Relaxed structures: Zr3Co2PtAl3

In Zr3Co2PtAl3, one Co atom in 6 was replaced by Ru or Rh. All runs used one cell of 27 atoms, in which the atoms and the lattice relaxed.

Zr3Co2PtAl3 (P-62m), relaxed in r2SCAN:
{"group": "P-62m", "cell": {"a": 6.969, "c": 3.502}, "sites": [["Al", "3f", 0, 0.2631, 0], ["Co", "2c", "1/3", "2/3", 0], ["Pt", "1b", 0, 0, 0.5], ["Zr", "3g", 0, 0.5863, 0.5]]}

Zr3Co2PtAl3 (P-62m), relaxed in HISS+SOC (doubtful: it relaxed to a cell whose proportions differ from the given one's by over 8%):
{"group": "P-62m", "cell": {"a": 7.145, "c": 3.292}, "sites": [["Al", "3f", 0, 0.7328, 0], ["Co", "2c", "1/3", "2/3", 0], ["Pt", "1b", 0, 0, 0.5], ["Zr", "3g", 0, 0.4048, 0.5]]}

Zr3Co2PtAl3 (started in P-62m), relaxed in HSE06 (doubtful: it relaxed to a cell whose proportions differ from the given one's by over 8%):
{"group": "P31m", "cell": {"a": 7.156, "c": 3.292}, "sites": [["Al", "3c", 0, 0.2683, 0.5], ["Co", "2b", "1/3", "2/3", 0.4999], ["Pt", "1a", 0, 0, 0.0002], ["Zr", "3c", 0, 0.5947, 0]]}

Ru substituting for Co in Zr3Co2PtAl3 (P-62m), 1 in 6, relaxed in r2SCAN:
{"group": "R3", "cell": {"a": 12.154, "c": 10.46}, "sites": [["Al", "9b", 0.174, 0.7564, 0.833], ["Al", "9b", 0.1758, 0.7539, 0.5017], ["Al", "9b", 0.1759, 0.7535, 0.1653], ["Co", "3a", 0, 0, 0.4953], ["Co", "3a", 0, 0, 0.8382], ["Co", "9b", 0.0001, 0.3341, 0.1668], ["Pt", "9b", 0.002, 0.6675, 0.3332], ["Ru", "3a", 0, 0, 0.1669], ["Zr", "9b", 0.0571, 0.1932, 0.6664], ["Zr", "9b", 0.0592, 0.1985, 0.9993], ["Zr", "9b", 0.0594, 0.1994, 0.3342]]}

Ru substituting for Co in Zr3Co2PtAl3 (P-62m), 1 in 6, relaxed in PBEsol:
{"group": "R3", "cell": {"a": 12.056, "c": 10.448}, "sites": [["Al", "9b", 0.1745, 0.757, 0.4997], ["Al", "9b", 0.1767, 0.7538, 0.8317], ["Al", "9b", 0.1768, 0.7544, 0.1685], ["Co", "3a", 0, 0, 0.1614], ["Co", "3a", 0, 0, 0.5054], ["Co", "9b", 0.0003, 0.3342, 0.8334], ["Pt", "9b", 0.0022, 0.6674, 0.9999], ["Ru", "3a", 0, 0, 0.8336], ["Zr", "9b", 0.0569, 0.1928, 0.333], ["Zr", "9b", 0.0592, 0.1985, 0.6663], ["Zr", "9b", 0.0595, 0.1996, 0.0007]]}

Ru substituting for Co in Zr3Co2PtAl3 (P-62m), 1 in 6, relaxed in HSE06:
{"group": "R3", "cell": {"a": 12.438, "c": 9.917}, "sites": [["Al", "9b", 0.1782, 0.7567, 0.4998], ["Al", "9b", 0.1786, 0.7552, 0.1672], ["Al", "9b", 0.1787, 0.755, 0.833], ["Co", "3a", 0, 0, 0.1661], ["Co", "3a", 0, 0, 0.5003], ["Co", "9b", 0.0002, 0.3346, 0.8333], ["Pt", "9b", 0.0005, 0.6667, 0.0001], ["Ru", "3a", 0, 0, 0.8334], ["Zr", "9b", 0.0621, 0.1976, 0.3334], ["Zr", "9b", 0.0635, 0.1998, 0.6661], ["Zr", "9b", 0.0635, 0.1999, 0.0005]]}

Rh substituting for Co in Zr3Co2PtAl3 (P-62m), 1 in 6, relaxed in r2SCAN:
{"group": "R3", "cell": {"a": 12.124, "c": 10.52}, "sites": [["Al", "9b", 0.1741, 0.7558, 0.4989], ["Al", "9b", 0.1751, 0.7531, 0.1676], ["Al", "9b", 0.1756, 0.7537, 0.8334], ["Co", "3a", 0, 0, 0.1661], ["Co", "3a", 0, 0, 0.501], ["Co", "9b", 0.0001, 0.3334, 0.1667], ["Pt", "9b", 0.0004, 0.6659, 0.6666], ["Rh", "3a", 0, 0, 0.833], ["Zr", "9b", 0.0577, 0.194, 0.3333], ["Zr", "9b", 0.0585, 0.2, 0.6642], ["Zr", "9b", 0.0585, 0.1997, 0.0026]]}

Rh substituting for Co in Zr3Co2PtAl3 (P-62m), 1 in 6, relaxed in PBEsol:
{"group": "R3", "cell": {"a": 12.032, "c": 10.499}, "sites": [["Al", "9b", 0.1748, 0.7563, 0.499], ["Al", "9b", 0.1761, 0.7537, 0.1679], ["Al", "9b", 0.1764, 0.7541, 0.833], ["Co", "3a", 0, 0, 0.1652], ["Co", "3a", 0, 0, 0.502], ["Co", "9b", 0.0001, 0.3332, 0.1667], ["Pt", "9b", 0.0001, 0.6656, 0.6666], ["Rh", "3a", 0, 0, 0.8331], ["Zr", "9b", 0.0576, 0.1937, 0.3333], ["Zr", "9b", 0.0588, 0.2001, 0.6644], ["Zr", "9b", 0.0588, 0.1999, 0.0024]]}

Rh substituting for Co in Zr3Co2PtAl3 (P-62m), 1 in 6, relaxed in HSE06 (doubtful: it relaxed to a cell whose proportions differ from the given one's by over 8%):
{"group": "R3", "cell": {"a": 12.447, "c": 9.897}, "sites": [["Al", "9b", 0.1778, 0.7561, 0.4989], ["Al", "9b", 0.1786, 0.7551, 0.1689], ["Al", "9b", 0.179, 0.7543, 0.8322], ["Co", "3a", 0, 0, 0.1655], ["Co", "3a", 0, 0, 0.5017], ["Co", "9b", 0.0006, 0.3337, 0.8333], ["Pt", "9b", 0.0018, 0.6679, 0], ["Rh", "3a", 0, 0, 0.8328], ["Zr", "9b", 0.0623, 0.1961, 0.3337], ["Zr", "9b", 0.0642, 0.2027, 0.0006], ["Zr", "9b", 0.0647, 0.2032, 0.6657]]}
